Computed properties of ZrSc2Pt3Zn3 (Amm2)

ZrSc2Pt3Zn3 was modelled from ScPtZn (P-62m) by replacing 33.3% of the Sc by Zr in an ordered pattern.

The DFT code relaxed the cell in r2SCAN, with the DFT code's soft PAW datasets, plane waves to 500 eV, Gaussian smearing of 0.1 eV. A copy was also relaxed with the hybrid HSE06, PBEsol and the machine-learned potential PET-OMAD-S.

Computing times, on virtual CPUs of a shared AMD EPYC server
Method | k-points | One run
r2SCAN | 6×6×10 | 2.2 min on 1 CPU
PBEsol | 6×6×10 | 73 s on 1 CPU
r2SCAN+D3(BJ)-ATM | 6×6×10 | 87 s on 1 CPU
HSE06 | 6×6×10 | 1.7 min on 8 CPUs
PET-OMAD-S | n/a | under 1 s on 1 CPU
One run is the wall time to compute the 9-atom cell from scratch, at fixed geometry with those k-points, plus any analysis of its bands, orbitals and charges, which differs between methods.

HSE06 tends to make a metal's bands too wide and its moments too large, so a GGA is often nearer to measurement. The density of states is a broadened average over interpolated bands, and can be 20% or more from the value at the Fermi level itself.

Property | r2SCAN | HSE06 | PBEsol | PET-OMAD-S
Formation energy (eV/atom) | −0.956 | −0.983 | −0.870 | −0.884
Volume per atom (Å³) | 17.28 | 17.41 | 16.89 | 16.87
Bulk modulus (GPa) | 136 | 119 | 132 | 132
Density of states within 0.4 eV of E_F (states/eV per atom) | 0.66 | 0.58 | 0.68 | n/a
Shear modulus (GPa) | 31 | n/a | n/a | 40
Debye temperature from elasticity (K) | 225 | n/a | n/a | 255

It has no band gap in r2SCAN. It has none in HSE06 either.

At 0 K, PBEsol finds no imaginary vibration at the zone centre. Its r2SCAN energy of mixing from ScPtZn and ZrPtZn in the P-62m structure is +5 meV/atom.

The crystal is orthorhombic, Amm2 (No. 38), with a = 3.547 Å, b = 12.346 Å, c = 7.103 Å. Its sites are Zr 2a (0, 0, 0.401); Sc 4d (0, 0.3013, 0.300); Zn 2b (1/2, 0, 0.739), 4e (1/2, 0.1337, 0.130); Pt 2a (0, 0, 0.001), 4e (1/2, 0.1660, 0.500).